Cubic Na16Eu6C from first principles

The starting structure is that of Na16Ba6N (Im-3m), with Ba replaced by Eu, and N replaced by C.

VASP relaxed the atoms and the lattice in PBE+U, with PBE PAW potentials (C, Na_pv, Eu), a 520 eV cutoff, Gaussian smearing of 0.1 eV, U = 6 eV on Eu f and 3×3×3 k-points along the computed cell's own vectors. The spins are collinear and spin–orbit coupling is left out, so no moment has an orbital part. An atom's moment is the part within a sphere round it, so the atoms' moments needn't add up to the cell's. In a test, a search of spin orders like the one below ended with antiparallel spins for three in four known antiferromagnets, and with parallel ones for seven in eight ferromagnets.

Computing times, on virtual CPUs of a shared Intel Xeon server
Method | k-points | Work | Runs | Total CPU time
PBE+U (VASP) | 3×3×3 | 1 cell of 23 atoms, relaxed | 4 | 11 h
A total includes any relaxation, mostly from another method's geometry, and further runs for band edges, spin states, other properties or references, whose cells and meshes can differ.

The PBE+U formation energy is against the pure elements, each relaxed by the same method, and has no fitted corrections. In a test on known compounds, such values lay typically 0.05 eV per atom from measured enthalpies, and over 0.18 in one case of ten.

The crystal is cubic (Im-3m). Its 23-atom cell in JSON:
{"lattice_angstrom": [[-6.0143, 6.0143, 6.0143], [6.0143, -6.0143, 6.0143], [6.0143, 6.0143, -6.0143]], "species": ["C", "Na", "Na", "Na", "Na", "Na", "Na", "Na", "Na", "Na", "Na", "Na", "Na", "Na", "Na", "Na", "Na", "Eu", "Eu", "Eu", "Eu", "Eu", "Eu"], "fractional": [[0.0, 0.0, 0.0], [0.5, 0.5, 0.5], [0.0, 0.0, 0.5], [0.5, 0.0, 0.0], [0.0, 0.5, 0.0], [0.3507, 0.7015, 0.3507], [0.6493, 0.0, 0.3507], [0.3507, 0.0, 0.6493], [0.6493, 0.3507, 0.0], [0.3507, 0.3507, 0.7015], [0.7015, 0.3507, 0.3507], [0.0, 0.3507, 0.6493], [0.2985, 0.6493, 0.6493], [0.3507, 0.6493, 0.0], [0.0, 0.6493, 0.3507], [0.6493, 0.6493, 0.2985], [0.6493, 0.2985, 0.6493], [0.2232, 0.2232, 0.0], [0.0, 0.2232, 0.2232], [0.0, 0.7768, 0.7768], [0.7768, 0.0, 0.7768], [0.2232, 0.0, 0.2232], [0.7768, 0.7768, 0.0]]}

Spin moments in μB, in the same order of atoms:
PBE+U: −0.09 0.00 0.00 0.00 0.00 0.00 0.00 0.00 0.00 0.00 0.00 0.00 0.00 0.00 0.00 0.00 0.00 6.80 6.80 6.80 6.80 6.80 6.80

Net spin moment of the 23-atom cell: PBE+U gives 44.60 μB
Formation energy: PBE+U gives 0.052 eV/atom
Volume: PBE+U gives 37.83 Å³ per atom

In PBE+U the state given has parallel spins, and no gap or one of under 0.1 eV. Its spins started with sizes of 7 μB on Eu. The crystal was first relaxed from a start with parallel spins, and two other patterns of signs were then tried at that geometry. The first state is the one given. The nearest other had antiparallel spins that don't cancel, with a net moment of 29.91 μB for this cell, and lay 7 meV per atom of Eu above it. So small a difference leaves the true order open. The relaxation kept the symmetry of the atoms and their starting spins. Any distortions of under 0.02 Å were then averaged out.

As the formation energy is positive, the crystal is unstable against its elements in this method.